Relaxed structures: BaTi2HfO6

Hydrostatic pressure was applied to BaTi2HfO6. The atoms and the lattice relaxed at each pressure.

BaTi2HfO6 (R32), at 3 GPa, spin-polarized, relaxed in PBEsol (VASP):
{"group": "R32", "cell": {"a": 5.559, "c": 13.157}, "sites": [["Ba", "3b", 0, 0, 0.5], ["Hf", "3a", 0, 0, 0], ["O", "9d", 0, 0.364, 0], ["O", "9e", 0, 0.5493, 0.5], ["Ti", "6c", 0, 0, 0.2434]]}

BaTi2HfO6 (R32), at 6 GPa, spin-polarized, relaxed in PBEsol (VASP):
{"group": "R32", "cell": {"a": 5.538, "c": 13.028}, "sites": [["Ba", "3b", 0, 0, 0.5], ["Hf", "3a", 0, 0, 0], ["O", "9d", 0, 0.3654, 0], ["O", "9e", 0, 0.5497, 0.5], ["Ti", "6c", 0, 0, 0.2438]]}

BaTi2HfO6 (R32), at 9 GPa, spin-polarized, relaxed in PBEsol (VASP):
{"group": "R32", "cell": {"a": 5.519, "c": 12.913}, "sites": [["Ba", "3b", 0, 0, 0.5], ["Hf", "3a", 0, 0, 0], ["O", "9d", 0, 0.3666, 0], ["O", "9e", 0, 0.55, 0.5], ["Ti", "6c", 0, 0, 0.2441]]}
